Computed properties of Ni6In2BiSb (Pmm2)

The starting structure is that of Ni3InSb (P-6m2), with 1/2 of the Sb replaced by Bi in one ordered arrangement.

Method
The geometry is from PBEsol (GPAW, 600 eV cutoff) under symmetry constraints. Single-point runs followed with r2SCAN (VASP). Values from the machine-learned potential SevenNet-l3i5 follow a separate relaxation.

Computing times, on virtual CPUs of a shared server
Method | k-points | One run
PBEsol (GPAW) | 8×6×4 | 3.7 min on 8 CPUs
r2SCAN (VASP) | 8×6×4 | not given
SevenNet-l3i5 | n/a | under 1 s on 1 CPU
One run is the wall time to compute the 10-atom cell from scratch, at fixed geometry with those k-points, plus any analysis of its bands, orbitals and charges, which differs between methods.

The density of states is a broadened average over interpolated bands, and can be 20% or more from the value at the Fermi level itself. The properties listed below are for a state with no moment on Ni.

Structure
The crystal is orthorhombic (Pmm2). Its primitive cell in POSCAR format:
Ni6In2BiSb
1.0
4.157 0 0
0 5.1256 0
0 0 7.2918
Ni In Sb Bi
6 2 1 1
Direct
0 0.7473 0.1729
0 0.2527 0.1729
0.5 0.5 0.0104
0.5 0.7498 0.6589
0.5 0.2502 0.6589
0 0.5 0.4943
0.5 0 0.0001
0 0 0.4979
0.5 0.5 0.3353
0 0.5 0.8317

Stability
At 0 K, SevenNet-l3i5 finds no imaginary vibration in a supercell of 40 atoms.

Properties
Formation energy (eV/atom): PBEsol gives −0.069, SevenNet-l3i5 gives −0.042
Volume per atom (Å³): PBEsol gives 15.54, SevenNet-l3i5 gives 16.28
Bulk modulus (GPa): SevenNet-l3i5 gives 111
Density of states within 0.4 eV of E_F (states/eV per atom): PBEsol gives 0.59, r2SCAN gives 0.54

It has no band gap in PBEsol, and the states at the Fermi level are mainly Ni d. Local-orbital PBE in the program SIESTA disagrees on the formation energy, giving 0.114 eV/atom.